Relaxed structures: Zr2W2N3

A uniaxial stress strained Zr2W2N3 along [100]. Positive strain is tensile. Indices refer to the conventional cell of the ordered crystal (C2/m). The atoms and the rest of the lattice relaxed, so that the only stress is the imposed one.

Zr2W2N3 (C2/m), relaxed in r2SCAN:
{"group": "C2/m", "cell": {"a": 10.801, "b": 3.088, "c": 5.481, "beta": 108.59}, "sites": [["N", "2a", 0, 0, 0], ["N", "4i", 0.2455, 0, 0.7708], ["W", "4i", 0.1553, 0, 0.3645], ["Zr", "4i", 0.1001, 0.5, 0.8208]]}

Zr2W2N3 (C2/m), relaxed in PBEsol:
{"group": "C2/m", "cell": {"a": 10.748, "b": 3.078, "c": 5.411, "beta": 108.26}, "sites": [["N", "2a", 0, 0, 0], ["N", "4i", 0.2457, 0, 0.7688], ["W", "4i", 0.1533, 0, 0.3611], ["Zr", "4i", 0.1026, 0.5, 0.8246]]}

Zr2W2N3 (C2/m), relaxed in HSE06:
{"group": "C2/m", "cell": {"a": 10.773, "b": 3.073, "c": 5.444, "beta": 108.5}, "sites": [["N", "2a", 0, 0, 0], ["N", "4i", 0.245, 0, 0.7702], ["W", "4i", 0.1556, 0, 0.3644], ["Zr", "4i", 0.1005, 0.5, 0.822]]}

Zr2W2N3 (C2/m), relaxed in HISS:
{"group": "C2/m", "cell": {"a": 10.758, "b": 3.062, "c": 5.444, "beta": 108.75}, "sites": [["N", "2a", 0, 0, 0], ["N", "4i", 0.2452, 0, 0.7713], ["W", "4i", 0.1565, 0, 0.3661], ["Zr", "4i", 0.0995, 0.5, 0.8209]]}

Zr2W2N3 (C2/m), -1.6% uniaxial strain along [100], relaxed in r2SCAN:
{"group": "C2/m", "cell": {"a": 10.629, "b": 3.101, "c": 5.494, "beta": 108.11}, "sites": [["N", "2a", 0, 0, 0], ["N", "4i", 0.2456, 0, 0.7699], ["W", "4i", 0.1545, 0, 0.3656], ["Zr", "4i", 0.1006, 0.5, 0.8216]]}

Zr2W2N3 (C2/m), -1.6% uniaxial strain along [100], relaxed in PBEsol:
{"group": "C2/m", "cell": {"a": 10.576, "b": 3.092, "c": 5.424, "beta": 107.78}, "sites": [["N", "2a", 0, 0, 0], ["N", "4i", 0.2459, 0, 0.768], ["W", "4i", 0.1526, 0, 0.3628], ["Zr", "4i", 0.103, 0.5, 0.8258]]}

Zr2W2N3 (C2/m), -1.6% uniaxial strain along [100], relaxed in HSE06:
{"group": "C2/m", "cell": {"a": 10.601, "b": 3.087, "c": 5.458, "beta": 108.04}, "sites": [["N", "2a", 0, 0, 0], ["N", "4i", 0.2451, 0, 0.7692], ["W", "4i", 0.1548, 0, 0.3654], ["Zr", "4i", 0.1011, 0.5, 0.8228]]}

Zr2W2N3 (C2/m), -1.6% uniaxial strain along [100], relaxed in HISS:
{"group": "C2/m", "cell": {"a": 10.585, "b": 3.074, "c": 5.456, "beta": 108.26}, "sites": [["N", "2a", 0, 0, 0], ["N", "4i", 0.2452, 0, 0.7702], ["W", "4i", 0.1556, 0, 0.3669], ["Zr", "4i", 0.1002, 0.5, 0.8216]]}

Zr2W2N3 (C2/m), -0.8% uniaxial strain along [100], relaxed in r2SCAN:
{"group": "C2/m", "cell": {"a": 10.715, "b": 3.095, "c": 5.487, "beta": 108.34}, "sites": [["N", "2a", 0, 0, 0], ["N", "4i", 0.2456, 0, 0.7704], ["W", "4i", 0.1549, 0, 0.365], ["Zr", "4i", 0.1003, 0.5, 0.821]]}

Zr2W2N3 (C2/m), -0.8% uniaxial strain along [100], relaxed in PBEsol:
{"group": "C2/m", "cell": {"a": 10.662, "b": 3.085, "c": 5.417, "beta": 108.02}, "sites": [["N", "2a", 0, 0, 0], ["N", "4i", 0.2457, 0, 0.7685], ["W", "4i", 0.153, 0, 0.3619], ["Zr", "4i", 0.1028, 0.5, 0.8251]]}

Zr2W2N3 (C2/m), -0.8% uniaxial strain along [100], relaxed in HSE06:
{"group": "C2/m", "cell": {"a": 10.687, "b": 3.08, "c": 5.451, "beta": 108.26}, "sites": [["N", "2a", 0, 0, 0], ["N", "4i", 0.245, 0, 0.7697], ["W", "4i", 0.1552, 0, 0.3649], ["Zr", "4i", 0.1008, 0.5, 0.8223]]}

Zr2W2N3 (C2/m), -0.8% uniaxial strain along [100], relaxed in HISS:
{"group": "C2/m", "cell": {"a": 10.671, "b": 3.068, "c": 5.45, "beta": 108.5}, "sites": [["N", "2a", 0, 0, 0], ["N", "4i", 0.2452, 0, 0.7708], ["W", "4i", 0.1561, 0, 0.3665], ["Zr", "4i", 0.0998, 0.5, 0.8212]]}

Zr2W2N3 (C2/m), +0.8% uniaxial strain along [100], relaxed in r2SCAN:
{"group": "C2/m", "cell": {"a": 10.888, "b": 3.082, "c": 5.475, "beta": 108.84}, "sites": [["N", "2a", 0, 0, 0], ["N", "4i", 0.2456, 0, 0.7713], ["W", "4i", 0.1558, 0, 0.3639], ["Zr", "4i", 0.0999, 0.5, 0.8203]]}

Zr2W2N3 (C2/m), +0.8% uniaxial strain along [100], relaxed in PBEsol:
{"group": "C2/m", "cell": {"a": 10.834, "b": 3.071, "c": 5.404, "beta": 108.49}, "sites": [["N", "2a", 0, 0, 0], ["N", "4i", 0.2455, 0, 0.7691], ["W", "4i", 0.1537, 0, 0.3603], ["Zr", "4i", 0.1023, 0.5, 0.824]]}

Zr2W2N3 (C2/m), +0.8% uniaxial strain along [100], relaxed in HSE06:
{"group": "C2/m", "cell": {"a": 10.859, "b": 3.067, "c": 5.438, "beta": 108.73}, "sites": [["N", "2a", 0, 0, 0], ["N", "4i", 0.2451, 0, 0.7707], ["W", "4i", 0.156, 0, 0.3639], ["Zr", "4i", 0.1003, 0.5, 0.8218]]}

Zr2W2N3 (C2/m), +0.8% uniaxial strain along [100], relaxed in HISS:
{"group": "C2/m", "cell": {"a": 10.843, "b": 3.056, "c": 5.438, "beta": 108.98}, "sites": [["N", "2a", 0, 0, 0], ["N", "4i", 0.2453, 0, 0.7718], ["W", "4i", 0.1569, 0, 0.3658], ["Zr", "4i", 0.0993, 0.5, 0.8207]]}

Zr2W2N3 (C2/m), +1.6% uniaxial strain along [100], relaxed in r2SCAN:
{"group": "C2/m", "cell": {"a": 10.974, "b": 3.076, "c": 5.468, "beta": 109.09}, "sites": [["N", "2a", 0, 0, 0], ["N", "4i", 0.2457, 0, 0.7717], ["W", "4i", 0.1561, 0, 0.3634], ["Zr", "4i", 0.0997, 0.5, 0.8199]]}

Zr2W2N3 (C2/m), +1.6% uniaxial strain along [100], relaxed in PBEsol:
{"group": "C2/m", "cell": {"a": 10.92, "b": 3.064, "c": 5.398, "beta": 108.75}, "sites": [["N", "2a", 0, 0, 0], ["N", "4i", 0.2455, 0, 0.7695], ["W", "4i", 0.154, 0, 0.3595], ["Zr", "4i", 0.1022, 0.5, 0.8236]]}

Zr2W2N3 (C2/m), +1.6% uniaxial strain along [100], relaxed in HSE06:
{"group": "C2/m", "cell": {"a": 10.946, "b": 3.061, "c": 5.431, "beta": 108.97}, "sites": [["N", "2a", 0, 0, 0], ["N", "4i", 0.2451, 0, 0.7711], ["W", "4i", 0.1563, 0, 0.3635], ["Zr", "4i", 0.1001, 0.5, 0.8215]]}

Zr2W2N3 (C2/m), +1.6% uniaxial strain along [100], relaxed in HISS:
{"group": "C2/m", "cell": {"a": 10.929, "b": 3.05, "c": 5.433, "beta": 109.21}, "sites": [["N", "2a", 0, 0, 0], ["N", "4i", 0.2455, 0, 0.7722], ["W", "4i", 0.1573, 0, 0.3655], ["Zr", "4i", 0.0991, 0.5, 0.8205]]}

Zr2W2N3 (C2/m), +1.6% uniaxial strain along [100], other dimensions held, relaxed in r2SCAN:
{"group": "C2/m", "cell": {"a": 10.974, "b": 3.088, "c": 5.49, "beta": 108.86}, "sites": [["N", "2a", 0, 0, 0], ["N", "4i", 0.2455, 0, 0.771], ["W", "4i", 0.1564, 0, 0.364], ["Zr", "4i", 0.0997, 0.5, 0.8205]]}

Zr2W2N3 (C2/m), +1.6% uniaxial strain along [100], other dimensions held, relaxed in PBEsol:
{"group": "C2/m", "cell": {"a": 10.92, "b": 3.078, "c": 5.419, "beta": 108.54}, "sites": [["N", "2a", 0, 0, 0], ["N", "4i", 0.2453, 0, 0.7687], ["W", "4i", 0.1542, 0, 0.36], ["Zr", "4i", 0.1023, 0.5, 0.8244]]}

Zr2W2N3 (C2/m), +1.6% uniaxial strain along [100], other dimensions held, relaxed in HSE06:
{"group": "C2/m", "cell": {"a": 10.946, "b": 3.073, "c": 5.453, "beta": 108.79}, "sites": [["N", "2a", 0, 0, 0], ["N", "4i", 0.2449, 0, 0.7704], ["W", "4i", 0.1566, 0, 0.364], ["Zr", "4i", 0.1001, 0.5, 0.8221]]}

Zr2W2N3 (C2/m), +1.6% uniaxial strain along [100], other dimensions held, relaxed in HISS:
{"group": "C2/m", "cell": {"a": 10.929, "b": 3.062, "c": 5.453, "beta": 109.01}, "sites": [["N", "2a", 0, 0, 0], ["N", "4i", 0.2453, 0, 0.7716], ["W", "4i", 0.1576, 0, 0.366], ["Zr", "4i", 0.099, 0.5, 0.821]]}
